Ti6CrNi5 (Cmmm)

Ti6CrNi5 was modelled from Ti6CrCo5 (Cmmm) by replacing Co by Ni.

Method
Structure relaxed by r2SCAN in our DFT code. Relaxed separately: the hybrid HSE06 (our DFT code), PBEsol (our DFT code) and the machine-learned potential MACE-MPA-0.

Computing times, on virtual CPUs of a shared AMD EPYC server
Method | k-points | One run
r2SCAN (our DFT code) | 9×9×6 | 2.6 min on 1 CPU
PBEsol (our DFT code) | 9×9×6 | 87 s on 1 CPU
r2SCAN (our DFT code, second run) | 9×9×6 | 97 s on 1 CPU
MS1 (VASP) | 9×9×6 | not given
HSE06 (our DFT code) | 9×9×6 | 73 s on 16 CPUs
HISS (our DFT code) | 9×9×6 | 1.7 min on 16 CPUs
MACE-MPA-0 | n/a | under 1 s on 1 CPU
PBEsol+DMFT (w2dynamics) | 8×6×8 | not given
One run is the wall time to compute the 12-atom cell from scratch, at fixed geometry with those k-points, plus any analysis of its bands, orbitals and charges, which differs between methods. DMFT's k-points and times are for primitive cells, which can have fewer atoms, and one run covers its bands and all the iterations of its loop.

The properties listed below are for a state with no moment on Cr or Ni. HSE06 tends to make a metal's bands too wide and its moments too large, so a GGA is often nearer to measurement. The density of states is a broadened average over interpolated bands, and can be 20% or more from the value at the Fermi level itself.

Structure
The crystal is orthorhombic, Cmmm (No. 65), with a = 4.256 Å, b = 12.692 Å, c = 5.938 Å. Its sites are Ti 4k (0, 0, 0.249), 8n (0, 0.3352, 0.249); Cr 2b (0, 1/2, 0); Ni 2c (0, 1/2, 1/2), 4i (0, 0.1651, 0), 4j (0, 0.1711, 1/2).

Stability
At 0 K, r2SCAN finds it unstable against strain.

Properties
Method | Formation energy (eV/atom) | Volume per atom (Å³) | Density of states within 0.4 eV of E_F (states/eV per atom) | Highest phonon at Γ (cm⁻¹)
r2SCAN | −0.283 | 13.37 | 1.16 | n/a
HSE06 | −0.193 | 13.45 | 0.61 | n/a
PBEsol | −0.327 | 13.10 | 1.21 | 315
MACE-MPA-0 | −0.308 | 13.68 | n/a | 282

It has no band gap in r2SCAN, and the states at the Fermi level are mainly Ti d and Ni d. It has none in HSE06 or HISS either. Dynamical mean-field theory (PBEsol+DMFT in w2dynamics; U = 4.5 eV and J = 0.7 eV on Cr d; U = 8.5 eV and J = 0.93 eV on Ni d; U = 3.7 eV and J = 0.57 eV on Ti d) describes the paramagnet at 600 K. Such results depend on U and J. The paramagnet is a Fermi liquid. It has a mass enhancement of 1.3 and no large unscreened d moment.